Computed properties of Ca2Pd3Al (R-3m)

This crystal was built from Ca2Pd3Ga (R-3m) by replacing Ga by Al.

Method
Our DFT code relaxed the cell in r2SCAN, with our DFT code's soft PAW datasets, plane waves to 500 eV, Gaussian smearing of 0.1 eV. That geometry also served for RPA@r2SCAN (VASP). A copy was also relaxed with the hybrid HSE06 (our DFT code) and PBEsol (our DFT code).

Computing times, on virtual CPUs of a shared Intel Xeon server
Method | k-points | One run
r2SCAN (our DFT code) | 9×9×9 | 82 s on 1 CPU
PBEsol (our DFT code) | 9×9×9 | 51 s on 1 CPU
revTPSS (VASP) | 9×9×9 | not given
MS-B86bl (VASP) | 9×9×9 | not given
HSE06 (our DFT code) | 7×7×7 | 79 s on 4 CPUs
RPA@r2SCAN (VASP) | n/a | not given
One run is the wall time to compute the 6-atom cell from scratch, at fixed geometry with those k-points, plus any analysis of its bands, orbitals and charges, which differs between methods. The RPA's time for a cell covers about twenty starts of its program, on the primitive cell and several k-meshes, which count as one run.

The RPA's numerical error is about 5 meV per atom in a crystal with a clear gap and 15 in one without, or at times three times that, so it doesn't resolve smaller differences. HSE06 tends to make a metal's bands too wide and its moments too large, so a GGA is often nearer to measurement. The density of states is a broadened average over interpolated bands, and can be 20% or more from the value at the Fermi level itself.

Properties
Property | r2SCAN | HSE06 | PBEsol | RPA@r2SCAN
Formation energy (eV/atom) | −0.824 | −0.909 | −0.802 | −0.788
Volume per atom (Å³) | 18.85 | 19.10 | 18.42 | n/a
Bulk modulus (GPa) | n/a | 86 | 97 | n/a
Density of states at E_F (states/eV per atom) | 0.40 | 0.35 | 0.39 | n/a
Shear modulus (GPa) | n/a | 34 | 40 | n/a
Debye temperature from elasticity (K) | n/a | 292 | 315 | n/a
Highest phonon at Γ (cm⁻¹) | 289 | 279 | 303 | n/a

It has no band gap in r2SCAN. It has none in HSE06 either.

Stability
At 0 K, r2SCAN finds no imaginary vibration at the zone centre.

Structure
The crystal is trigonal (R-3m). Its primitive cell in fractional coordinates:
a, b, c = 5.222, 5.222, 5.222 Å; α, β, γ = 65.68°, 65.68°, 65.68°
Ca 0.3719 0.3719 0.3719
Ca 0.6281 0.6281 0.6281
Al 0 0 0
Pd 0 0 0.5
Pd 0.5 0 0
Pd 0 0.5 0